MoPt12 (Im-3)

This crystal was built from MoAl12 (Im-3) by replacing Al by Pt.

Method
The geometry is from r2SCAN (VASP, 500 eV cutoff) under symmetry constraints. Single-point runs followed with the hybrid HSE06 (VASP). Values from PBEsol (VASP) and the machine-learned potential PET-OMat-S follow a separate relaxation.

Computing times, on virtual CPUs of a shared Intel Xeon server
Method | k-points | One run
r2SCAN (VASP) | 6×6×6 | not given
r2SCAN (GPAW) | 6×6×6 | 14 min on 8 CPUs
PBEsol (VASP) | 6×6×6 | not given
rMGGAC (VASP) | 6×6×6 | not given
revTPSS (VASP) | 6×6×6 | not given
HSE06 (VASP) | 6×6×6 | not given
PET-OMat-S | n/a | under 1 s on 1 CPU
PBEsol+DMFT (w2dynamics) | 6×6×6 | not given
One run is the wall time to compute the 13-atom cell from scratch, at fixed geometry with those k-points, plus any analysis of its bands, orbitals and charges, which differs between methods. HSE06 (VASP) takes its exact exchange from every second k-point along each axis. DMFT's k-points and times are for primitive cells, which can have fewer atoms, and one run covers its bands and all the iterations of its loop.

HSE06 tends to make a metal's bands too wide and its moments too large, so a GGA is often nearer to measurement. The density of states is a broadened average over interpolated bands, and can be 20% or more from the value at the Fermi level itself.

Structure
The crystal is cubic (Im-3). Its primitive cell in fractional coordinates:
a, b, c = 6.442, 6.442, 6.442 Å; α, β, γ = 109.47°, 109.47°, 109.47°
Pt 0.1852 0.6929 0.8782
Pt 0.8148 0.3071 0.1218
Pt 0.8148 0.6929 0.5077
Pt 0.1852 0.3071 0.4923
Pt 0.3071 0.1218 0.8148
Pt 0.6929 0.8782 0.1852
Pt 0.3071 0.4923 0.1852
Pt 0.6929 0.5077 0.8148
Pt 0.4923 0.1852 0.3071
Pt 0.5077 0.8148 0.6929
Pt 0.1218 0.8148 0.3071
Pt 0.8782 0.1852 0.6929
Mo 0 0 0

Properties
Property | Method and value
Formation energy (eV/atom) | r2SCAN gives −0.057, PBEsol gives −0.038, PET-OMat-S gives −0.061
Volume per atom (Å³) | r2SCAN gives 15.83, PBEsol gives 15.50, PET-OMat-S gives 16.12
Bulk modulus (GPa) | PET-OMat-S gives 223
Density of states within 0.4 eV of E_F (states/eV per atom) | r2SCAN gives 1.07, HSE06 gives 0.75, PBEsol gives 1.10

It has no band gap in r2SCAN, and the states at the Fermi level are mainly Pt d. It has none in HSE06 either. Dynamical mean-field theory (PBEsol+DMFT in w2dynamics; U = 3.2 eV and J = 0.53 eV on Mo d) describes the paramagnet at 600 K. Such results depend on U and J. The paramagnet is a Fermi liquid. It has a mass enhancement of 1.0 and no large unscreened d moment.

Stability
At 0 K, PET-OMat-S finds no imaginary vibration at the zone centre.